Relaxed structures: Y2TaNbO8

In Y2TaNbO8, one Y atom in 4 (site 1 of 2) was replaced by Ca, Sc or Ba. All runs used one cell of 24 atoms, in which the atoms and the lattice relaxed.

Ca substituting for Y (site 1 of 2) in Y2TaNbO8 (C2), 1 in 4, spin-polarized, relaxed in PBEsol (VASP):
24
Lattice="-0.1918 -5.4601 -3.819 -0.1918 5.4601 -3.819 7.0074 0 0.0151" pbc="T T T"
O 2.858 2.307 -5.983
O 3.258 -0.284 -5.916
Ta 1.456 1.1 -5.722
Y 4.957 1.422 -5.711
O 6.646 -0.342 -5.571
O 0.052 2.307 -5.37
O 1.172 -2.338 -4.176
O 4.723 3.168 -4.156
O 1.6 0.345 -3.955
O 5.183 -5.124 -3.938
Ca 3.312 -1.43 -3.811
Nb -0.192 -1.144 -3.819
Y -0.192 4.04 -3.819
Nb 3.312 4.331 -3.811
O 1.441 -5.124 -3.685
O 5.024 0.345 -3.668
O 1.901 3.168 -3.467
O 5.452 -2.338 -3.447
O 6.572 2.307 -2.253
O -0.022 -0.342 -2.051
Ta 5.168 1.1 -1.901
Y 1.667 1.422 -1.911
O 3.366 -0.284 -1.707
O 3.766 2.307 -1.64

Sc substituting for Y (site 1 of 2) in Y2TaNbO8 (C2), 1 in 4, relaxed in PBEsol (VASP):
24
Lattice="-0.1679 -5.3957 -3.7856 -0.1679 5.3957 -3.7856 6.9097 0 -0.0237" pbc="T T T"
O 3.263 -0.369 -5.794
Ta 1.492 1.098 -5.673
Y 4.912 1.408 -5.699
O 6.611 -0.311 -5.547
O 0.08 2.305 -5.384
O 3.542 -3.085 -5.293
O 1.297 -2.229 -4.118
O 4.677 3.089 -4.116
O 5.088 -5.076 -3.931
O 1.709 0.33 -3.91
Sc 3.287 -1.426 -3.797
Nb -0.168 -1.144 -3.786
Y -0.168 3.981 -3.786
Nb 3.287 4.268 -3.797
O 1.486 -5.076 -3.664
O 4.865 0.33 -3.685
O 5.277 -2.229 -3.477
O 1.897 3.089 -3.479
O 3.031 -3.085 -2.302
O 6.494 2.305 -2.211
O -0.037 -0.311 -2.048
Ta 5.082 1.098 -1.922
Y 1.662 1.408 -1.896
O 3.311 -0.369 -1.801

Ba substituting for Y (site 1 of 2) in Y2TaNbO8 (C2), 1 in 4, spin-polarized, relaxed in PBEsol (VASP):
24
Lattice="-0.2173 -5.5526 -3.8842 -0.2173 5.5526 -3.8842 7.1164 0 0.0573" pbc="T T T"
O 3.269 -0.261 -6.11
O 2.886 2.249 -5.886
Ta 1.409 1.107 -5.816
Y 5.059 1.444 -5.764
O 6.688 -0.357 -5.638
O 0.045 2.328 -5.436
O 1.036 -2.39 -4.318
O 4.818 3.274 -4.234
O 5.319 -5.127 -3.974
O 1.488 0.348 -4.027
Ba 3.341 -1.517 -3.856
Nb -0.217 -1.073 -3.884
Y -0.217 4.133 -3.884
Nb 3.341 4.333 -3.856
O 1.363 -5.127 -3.737
O 5.194 0.348 -3.684
O 1.863 3.274 -3.477
O 5.645 -2.39 -3.393
O 6.636 2.328 -2.275
O -0.006 -0.357 -2.073
Ta 5.273 1.107 -1.895
Y 1.623 1.444 -1.947
O 3.796 2.249 -1.825
O 3.412 -0.261 -1.601
